Computed properties of Ir11Ni (P-6m2)

Ir11Ni was modelled from Ru11Ni (P-6m2; itself made from Ru by substitution) by replacing Ru by Ir.

The geometry is from PBE (VASP, 500 eV cutoff) under symmetry constraints. Values from the machine-learned potential PET-OMat-S and PBEsol (our DFT code) follow a separate relaxation.

Computing times, on virtual CPUs of a shared Intel Xeon (Granite Rapids) server
Method | k-points | One run
PBE (VASP) | 12×12×1 | not given
PBEsol (our DFT code) | 12×12×1 | 24 s on 1 CPU
r2SCAN (our DFT code) | 12×12×1 | 70 s on 1 CPU
PET-OMat-S | n/a | under 1 s on 1 CPU
One run is the wall time to compute the 12-atom cell from scratch, at fixed geometry with those k-points, plus any analysis of its bands, orbitals and charges, which differs between methods.

The density of states is a broadened average over interpolated bands, and can be 20% or more from the value at the Fermi level itself. The properties listed below are for a state with no moment on Ni.

Property | PBE | PET-OMat-S | PBEsol
Formation energy (eV/atom) | 0.072 | 0.077 | 0.078
Volume per atom (Å³) | 14.32 | 14.31 | 13.85
Bulk modulus (GPa) | n/a | 323 | n/a
Density of states within 0.4 eV of E_F (states/eV per atom) | 1.31 | n/a | 1.22

It has no band gap in PBE, and the states at the Fermi level are mainly Ir d.

At 0 K, PET-OMat-S finds no imaginary vibration at the zone centre. In PBE it is unstable against its elements.

The crystal is hexagonal (P-6m2). Its primitive cell in POSCAR format:
Ir11Ni
1.0
2.7373 0 0
-1.3686 2.3706 0
0 0 26.4833
Ni Ir
1 11
Direct
0.6667 0.3333 0.5
0.3333 0.6667 0.5778
0.6667 0.3333 0.6614
0.3333 0.6667 0.746
0.6667 0.3333 0.8306
0.3333 0.6667 0.9152
0.6667 0.3333 0
0.3333 0.6667 0.0848
0.6667 0.3333 0.1694
0.3333 0.6667 0.254
0.6667 0.3333 0.3386
0.3333 0.6667 0.4222